SrCrO4 (Imma)

This crystal was modelled from BaCrO4 (Pnma) by replacing Ba by Ca, then replacing Ca by Sr.

Method
Structure relaxed by HSE06 in the program VASP. Also run on that structure: local-orbital LDA+U (SIESTA; U = 3 eV on Cr 3d). Relaxed separately: r2SCAN (VASP) and the machine-learned potential CHGNet 0.3.0.

Computing times, on virtual CPUs of a shared Intel Xeon server
Method | k-points | One run
HSE06 (VASP) | 3×3×3 | not given
r2SCAN (VASP) | 6×6×6 | not given
LDA+U (SIESTA) | 6×6×6 | 2.2 min on 4 CPUs
MVS (VASP) | 6×6×6 | not given
DD-PBE0 (VASP) | 3×3×3 | not given
CHGNet 0.3.0 | n/a | under 1 s on 1 CPU
One run is the wall time to compute the 12-atom cell from scratch, at fixed geometry with those k-points, plus any analysis of its bands, orbitals and charges, which differs between methods. One run of DD-PBE0 (VASP) leaves out the run for its permittivity. Semilocal runs correct the energies, forces and stresses of HSE06 (VASP) for a coarse k-mesh, and a single run's time leaves them out.

The properties listed below are for a state with no moment on Cr. The HSE06 k-mesh is coarse, which can put its gap about 0.05 eV off.

Properties
Band gap (eV): HSE06 gives 4.21, r2SCAN gives 2.75, LDA+U gives 2.87
Formation energy (eV/atom): HSE06 gives −2.190, r2SCAN gives −2.449
Volume per atom (Å³): HSE06 gives 15.49, r2SCAN gives 15.15, CHGNet 0.3.0 gives 16.30
Bulk modulus (GPa): CHGNet 0.3.0 gives 26
Harmonic-mean electron mass (m_e): r2SCAN gives 2.438

In HSE06 the gap is nearly direct. The hybrid DD-PBE0 in the program VASP disagrees on the band gap, giving 5.51 eV.

Experiment
A sample of this composition has been made, with a cell that fits P21/c (Gleissner et al., 2016).

Stability
At 0 K, CHGNet 0.3.0 finds no imaginary vibration at the zone centre.

Structure
The crystal is orthorhombic, Imma (No. 74), with a = 5.703 Å, b = 8.270 Å, c = 7.884 Å. Its sites are O 8h (0, 0.088, 0.309), 8i (0.240, 1/4, 0.541); Cr 4e (0, 1/4, 0.425); Sr 4a (0, 0, 0). Sr has 6 O at 2.55 to 2.57 Å; Cr has 4 O at 1.62 to 1.64 Å.